Crystal record: Ag4Sn (C2/m)

Ag4Sn was modelled from Ag4In (C2/m) by replacing In by Sn.

Method
Our DFT code relaxed the cell in r2SCAN, with our DFT code's soft PAW datasets, plane waves to 500 eV, Gaussian smearing of 0.1 eV. A copy was also relaxed with PBEsol (our DFT code).

Computing times, on virtual CPUs of a shared AMD EPYC server
Method | k-points | One run
r2SCAN (our DFT code) | 11×11×9 | 2.5 min on 1 CPU
PBEsol (our DFT code) | 11×11×9 | 84 s on 1 CPU
TM (VASP) | 11×11×9 | not given
SCAN (VASP) | 11×11×9 | not given
HSE06 (our DFT code) | 9×9×7 | 52 s on 8 CPUs
One run is the wall time to compute the 5-atom cell from scratch, at fixed geometry with those k-points, plus any analysis of its bands, orbitals and charges, which differs between methods.

The plasma energy is the unscreened one, from the bands' slopes on the Fermi surface, which was sampled on a fine grid of its own, and not on the k-mesh. It is not the plasmon's energy, which is shifted by transitions between bands. Among metals that have been measured, Drude fits to optical data mostly come within 10% of such values for simple and noble metals. They are up to about 40% lower for transition metals and their compounds, and lower still for strongly correlated ones. The mean over directions is a root mean square. The resistivity is only the part that phonons cause in a perfect, ordered crystal, by the Boltzmann equation with harmonic phonons and no thermal expansion. In tests, half of 74 compounds measured 1.1 to 2 times r2SCAN's value, or 1.2 to 2.1 times PBEsol's, in part from their defects. A quarter measured more, carbides often several times as much, and a few about a third less than was computed. The mean over directions is the inverse of the mean conductivity, and is near a polycrystal's value.

Structure
The crystal is monoclinic (C2/m). Its primitive cell in POSCAR format:
Ag4Sn
1.0
4.5989 -2.1306 -0.5442
4.5989 2.1306 -0.5442
-3.9773 0 5.1861
Ag Sn
4 1
Direct
0.1958 0.1958 0.5935
0.8042 0.8042 0.4065
0.3983 0.3983 0.2027
0.6017 0.6017 0.7973
0 0 0

Properties
Property | r2SCAN | PBEsol
Formation energy (eV/atom) | 0.024 | −0.033
Volume per atom (Å³) | 18.48 | 17.82
Resistivity from phonons at 300 K (mean over directions), in μΩ cm | 9.31 | 7.95
Drude plasma energy (mean over directions), in eV | 6.66 | 6.72

It has no band gap in r2SCAN. It has none in HSE06 either.

Experiment
A sample of this composition has been made, with a cell that fits P63/mmc (quoted by Mahayri et al., 2022).

Stability
At 0 K, r2SCAN finds no imaginary vibration in a supercell of 160 atoms. The machine-learned potential PET-MAD-S 1.6 relaxes the crystal into a higher symmetry, or very nearly so. In r2SCAN it is unstable against its elements.